Crystal record: K4LiCuAsP (Cm)

This crystal was derived from K4Cu2AsSb (Amm2) by replacing 50% of the Cu by Li in an ordered pattern, then replacing Sb by P.

The geometry is from HSE06 (VASP, 520 eV cutoff) under symmetry constraints. Values from r2SCAN (VASP) and the machine-learned potential PET-OMAD-S follow a separate relaxation.

Computing times, on virtual CPUs of a shared AMD EPYC server
Method | k-points | One run
HSE06 (VASP) | 3×3×3 | 6.2 min on 12 CPUs
r2SCAN (VASP) | 4×4×4 | 2.6 min on 6 CPUs
r2SCAN+rVV10 (VASP) | 4×4×4 | 7.5 min on 2 CPUs
LC-ωPBE (VASP) | 2×2×2 | 3.4 min on 2 CPUs
PET-OMAD-S | n/a | under 1 s on 1 CPU
One run is the wall time to compute the 8-atom cell from scratch, at fixed geometry with those k-points, plus any analysis of its bands, orbitals and charges, which differs between methods. Semilocal runs correct the energies, forces and stresses of HSE06 (VASP) for a coarse k-mesh, and a single run's time leaves them out.

The formation energy's elemental references include orthorhombic P. The HSE06 k-mesh is coarse, which can put its gap about 0.05 eV off.

The crystal is monoclinic (Cm). Its primitive cell in POSCAR format:
K4LiCuAsP
1.0
5.853 0 0.1023
0.0639 4.9959 3.8927
0.0639 -4.9959 3.8927
K Li Cu As P
4 1 1 1 1
Direct
0.9955 0.1931 0.8531
0.9955 0.8531 0.1931
0.5044 0.4671 0.1338
0.5044 0.1338 0.4671
0.2433 0.6544 0.6544
0.7566 0.651 0.651
0.5087 0.8954 0.8954
0.9916 0.4181 0.4181

Band gap (eV): HSE06 gives 1.68, r2SCAN gives 1.44
Formation energy (eV/atom): HSE06 gives −0.451, r2SCAN gives −0.510, PET-OMAD-S gives −0.381
Volume per atom (Å³): HSE06 gives 28.45, r2SCAN gives 27.97, PET-OMAD-S gives 27.28
Bulk modulus (GPa): PET-OMAD-S gives 19
Harmonic-mean electron mass (m_e): r2SCAN gives 0.295

In HSE06 the gap is indirect. LC-ωPBE typically makes a semiconductor's gap 4.5 eV too wide. The hybrid LC-ωPBE in the program VASP disagrees on the band gap, giving 5.98 eV. AK13 in the program VASP disagrees on the harmonic-mean electron mass, giving 0.866 m_e.

At 0 K, PET-OMAD-S finds no imaginary vibration in a supercell of 64 atoms.